Crystal record: Sr3ZnV2O9 (P-3m1)

The starting structure is that of Sr3MgTa2O9 (P-3m1), with Ta replaced by V, and Mg replaced by Zn.

VASP relaxed the atoms and the lattice in PBE+U, with PBE PAW potentials (O, V_pv, Zn, Sr_sv), a 520 eV cutoff, Gaussian smearing of 0.05 eV, U = 3.25 eV on V d and 5×5×3 k-points along the computed cell's own vectors. r2SCAN was run once at that geometry, with no U, from the same starting spins. The spins are collinear and spin–orbit coupling is left out, so no moment has an orbital part. An atom's moment is the part within a sphere round it, so the atoms' moments needn't add up to the cell's.

Computing times, on virtual CPUs of a shared Intel Xeon server
Method | k-points | Work | Runs | Total CPU time
PBE+U (VASP) | 5×5×3 | 1 cell of 15 atoms, relaxed | 3 | 15 min
r2SCAN (VASP) | 5×5×3 | 1 cell of 15 atoms, fixed geometry | 1 | 12 min
A total includes any relaxation, mostly from another method's geometry, and further runs for band edges, spin states, other properties or references, whose cells and meshes can differ.

The PBE+U formation energy is against the pure elements, each relaxed by the same method but with no U on V. It includes the fitted corrections of Wang et al. (2021) that the Materials Project uses: −0.687 eV for each O and −1.700 eV for each V. In a test on known compounds, such values lay typically 0.05 eV per atom from measured enthalpies, and over 0.18 in one case of ten. It doesn't show whether the crystal is stable against other compounds.

The crystal is trigonal (P-3m1). Its 15-atom cell in POSCAR format:
Sr3ZnV2O9
1.0
5.5495 0 0
-2.7748 4.806 0
0 0 6.8351
O V Zn Sr
9 2 1 3
Direct
0.5 0 0
0.5 0.5 0
0 0.5 0
0.8264 0.6527 0.6793
0.8264 0.1736 0.6793
0.3473 0.1736 0.6793
0.1736 0.3473 0.3207
0.1736 0.8264 0.3207
0.6527 0.8264 0.3207
0.6667 0.3333 0.8223
0.3333 0.6667 0.1777
0 0 0.5
0 0 0
0.6667 0.3333 0.3223
0.3333 0.6667 0.6777

Spin moments in μB, in the same order of atoms:
PBE+U: 0.00 0.00 0.00 0.00 0.00 0.00 0.00 0.00 0.00 0.00 0.00 0.00 0.00 0.00 0.00
r2SCAN: 0.00 0.00 0.00 0.00 0.00 0.00 0.00 0.00 0.00 0.00 0.00 0.00 0.00 0.00 0.00

Property | Method and value
Net spin moment of the 15-atom cell | PBE+U gives 0.00 μB, r2SCAN gives 0.01 μB
Formation energy | PBE+U gives −2.748 eV/atom
Volume | PBE+U gives 12.15 Å³ per atom

In PBE+U the state given has no atom with a moment of 0.1 μB or more, and a gap at the computed k-points. Its spins started with sizes of 3 μB on V. The crystal was first relaxed from a start with parallel spins, and one other pattern of signs was then tried at that geometry. That ended with much the same moments as the first. An order that wasn't tried may lie lower. The relaxation kept the symmetry of the atoms and their starting spins. Any distortions of under 0.02 Å were then averaged out.